Relaxed structures: Ta4FeP

Biaxial strain was applied to Ta4FeP in the (001) plane. Positive strain is tensile. The atoms and the rest of the lattice relaxed, so that the only stress is the imposed one.

Ta4FeP (P4/mcc), relaxed in r2SCAN (VASP):
{"group": "P4/mcc", "cell": {"a": 6.076, "c": 5.077}, "sites": [["Fe", "2a", 0, 0, 0.25], ["P", "2c", 0.5, 0.5, 0.25], ["Ta", "8m", 0.1564, 0.3295, 0]]}

Ta4FeP (P4/mcc), -2.4% biaxial strain in the (001) plane, relaxed in r2SCAN (VASP):
{"group": "P4/mcc", "cell": {"a": 5.93, "c": 5.186}, "sites": [["Fe", "2a", 0, 0, 0.25], ["P", "2c", 0.5, 0.5, 0.25], ["Ta", "8m", 0.158, 0.3301, 0]]}

Ta4FeP (P4/mcc), -2.4% biaxial strain in the (001) plane, relaxed in PBEsol (VASP):
{"group": "P4/mcc", "cell": {"a": 5.905, "c": 5.142}, "sites": [["Fe", "2a", 0, 0, 0.25], ["P", "2c", 0.5, 0.5, 0.25], ["Ta", "8m", 0.1584, 0.331, 0]]}

Ta4FeP (P4/mcc), -1.2% biaxial strain in the (001) plane, relaxed in r2SCAN (VASP):
{"group": "P4/mcc", "cell": {"a": 6.003, "c": 5.128}, "sites": [["Fe", "2a", 0, 0, 0.25], ["P", "2c", 0.5, 0.5, 0.25], ["Ta", "8m", 0.1571, 0.3297, 0]]}

Ta4FeP (P4/mcc), -1.2% biaxial strain in the (001) plane, relaxed in PBEsol (VASP):
{"group": "P4/mcc", "cell": {"a": 5.978, "c": 5.08}, "sites": [["Fe", "2a", 0, 0, 0.25], ["P", "2c", 0.5, 0.5, 0.25], ["Ta", "8m", 0.1575, 0.3306, 0]]}

Ta4FeP (P4/mcc), +1.2% biaxial strain in the (001) plane, relaxed in r2SCAN (VASP):
{"group": "P4/mcc", "cell": {"a": 6.149, "c": 5.028}, "sites": [["Fe", "2a", 0, 0, 0.25], ["P", "2c", 0.5, 0.5, 0.25], ["Ta", "8m", 0.1558, 0.3292, 0]]}

Ta4FeP (P4/mcc), +1.2% biaxial strain in the (001) plane, relaxed in PBEsol (VASP):
{"group": "P4/mcc", "cell": {"a": 6.123, "c": 4.976}, "sites": [["Fe", "2a", 0, 0, 0.25], ["P", "2c", 0.5, 0.5, 0.25], ["Ta", "8m", 0.1564, 0.3302, 0]]}

Ta4FeP (P4/mcc), +2.4% biaxial strain in the (001) plane, relaxed in r2SCAN (VASP):
{"group": "P4/mcc", "cell": {"a": 6.222, "c": 4.977}, "sites": [["Fe", "2a", 0, 0, 0.25], ["P", "2c", 0.5, 0.5, 0.25], ["Ta", "8m", 0.1553, 0.3291, 0]]}

Ta4FeP (P4/mcc), +2.4% biaxial strain in the (001) plane, relaxed in PBEsol (VASP):
{"group": "P4/mcc", "cell": {"a": 6.196, "c": 4.925}, "sites": [["Fe", "2a", 0, 0, 0.25], ["P", "2c", 0.5, 0.5, 0.25], ["Ta", "8m", 0.156, 0.3302, 0]]}

Ta4FeP (P4/mcc), +2.4% biaxial strain in the (001) plane, other dimensions held, relaxed in r2SCAN (VASP):
{"group": "P4/mcc", "cell": {"a": 6.222, "c": 5.077}, "sites": [["Fe", "2a", 0, 0, 0.25], ["P", "2c", 0.5, 0.5, 0.25], ["Ta", "8m", 0.155, 0.3281, 0]]}

Ta4FeP (P4/mcc), +2.4% biaxial strain in the (001) plane, other dimensions held, relaxed in PBEsol (VASP):
{"group": "P4/mcc", "cell": {"a": 6.196, "c": 5.028}, "sites": [["Fe", "2a", 0, 0, 0.25], ["P", "2c", 0.5, 0.5, 0.25], ["Ta", "8m", 0.1557, 0.329, 0]]}
